Relaxed structures: Li2SrBr4

In Li2SrBr4, a fraction x of the Li atoms was replaced by Na. Every composition used one cell of 7 atoms with 2 of these sites, and the atoms and the lattice relaxed.

Li2SrBr4 (C2/m), relaxed in PBEsol (our DFT code):
{"group": "C2/m", "cell": {"a": 13.805, "b": 4.475, "c": 6.994, "beta": 103.78}, "sites": [["Br", "4i", 0.1258, 0.5, 0.905], ["Br", "4i", 0.1349, 0, 0.4154], ["Li", "4i", 0.1805, 0.5, 0.5928], ["Sr", "2a", 0, 0, 0]]}

Li2SrBr4 (C2/m), relaxed in r2SCAN+D3(BJ)-ATM (our DFT code):
{"group": "C2/m", "cell": {"a": 13.748, "b": 4.489, "c": 7.015, "beta": 103.6}, "sites": [["Br", "4i", 0.128, 0.5, 0.9055], ["Br", "4i", 0.1337, 0, 0.4172], ["Li", "4i", 0.1805, 0.5, 0.592], ["Sr", "2a", 0, 0, 0]]}

NaLiSrBr4 (Cm), relaxed in PBEsol (our DFT code):
{"group": "Cm", "cell": {"a": 15.023, "b": 4.455, "c": 6.829, "beta": 110.59}, "sites": [["Br", "2a", 0.1103, 0.5, 0.9481], ["Br", "2a", 0.146, 0, 0.4312], ["Br", "2a", 0.3518, 0, 0.0237], ["Br", "2a", 0.3774, 0.5, 0.5382], ["Li", "2a", 0.3028, 0, 0.3584], ["Na", "2a", 0.2189, 0.5, 0.6917], ["Sr", "2a", 0.4928, 0.5, 0.0087]]}

NaLiSrBr4 (Cm), relaxed in PBEsol+D3 (GPAW):
{"group": "Cm", "cell": {"a": 14.527, "b": 4.422, "c": 6.684, "beta": 110.56}, "sites": [["Br", "2a", 0.1325, 0.5, 0.9958], ["Br", "2a", 0.1326, 0, 0.4475], ["Br", "2a", 0.3545, 0, 0.0135], ["Br", "2a", 0.3762, 0.5, 0.5217], ["Li", "2a", 0.2915, 0, 0.3378], ["Na", "2a", 0.2164, 0.5, 0.6867], ["Sr", "2a", 0.4963, 0.5, 0.997]]}

NaLiSrBr4 (Cm), relaxed in r2SCAN+D3(BJ)-ATM (our DFT code):
{"group": "Cm", "cell": {"a": 15.015, "b": 4.464, "c": 6.803, "beta": 110.25}, "sites": [["Br", "2a", 0.1105, 0.5, 0.9448], ["Br", "2a", 0.1455, 0, 0.4368], ["Br", "2a", 0.3494, 0, 0.0206], ["Br", "2a", 0.3786, 0.5, 0.5347], ["Li", "2a", 0.3023, 0, 0.3584], ["Na", "2a", 0.221, 0.5, 0.6934], ["Sr", "2a", 0.4927, 0.5, 0.0113]]}

NaLiSrBr4 (Cm), relaxed in optB88-vdW (SIESTA):
{"group": "Cm", "cell": {"a": 14.977, "b": 4.476, "c": 6.941, "beta": 111.38}, "sites": [["Br", "2a", 0.1281, 0.5, 0.9803], ["Br", "2a", 0.1353, 0, 0.4436], ["Br", "2a", 0.3536, 0, 0.015], ["Br", "2a", 0.3767, 0.5, 0.5307], ["Li", "2a", 0.2912, 0, 0.3389], ["Na", "2a", 0.2194, 0.5, 0.6907], ["Sr", "2a", 0.4958, 0.5, 0.0008]]}

Na2SrBr4 (C2/m), relaxed in PBEsol (our DFT code):
{"group": "C2/m", "cell": {"a": 15.251, "b": 4.406, "c": 7.283, "beta": 114.17}, "sites": [["Br", "4i", 0.1237, 0, 0.4397], ["Br", "4i", 0.1379, 0.5, 0.9964], ["Na", "4i", 0.2172, 0.5, 0.6913], ["Sr", "2a", 0, 0, 0]]}

Na2SrBr4 (C2/m), relaxed in PBEsol+D3 (GPAW):
{"group": "C2/m", "cell": {"a": 14.857, "b": 4.422, "c": 7.04, "beta": 112.6}, "sites": [["Br", "4i", 0.1194, 0, 0.4482], ["Br", "4i", 0.1401, 0.5, 0.0051], ["Na", "4i", 0.2133, 0.5, 0.6859], ["Sr", "2a", 0, 0, 0]]}

Na2SrBr4 (C2/m), relaxed in r2SCAN+D3(BJ)-ATM (our DFT code):
{"group": "C2/m", "cell": {"a": 15.361, "b": 4.403, "c": 7.183, "beta": 114.04}, "sites": [["Br", "4i", 0.1241, 0, 0.4483], ["Br", "4i", 0.1381, 0.5, 0.9943], ["Na", "4i", 0.2211, 0.5, 0.6956], ["Sr", "2a", 0, 0, 0]]}
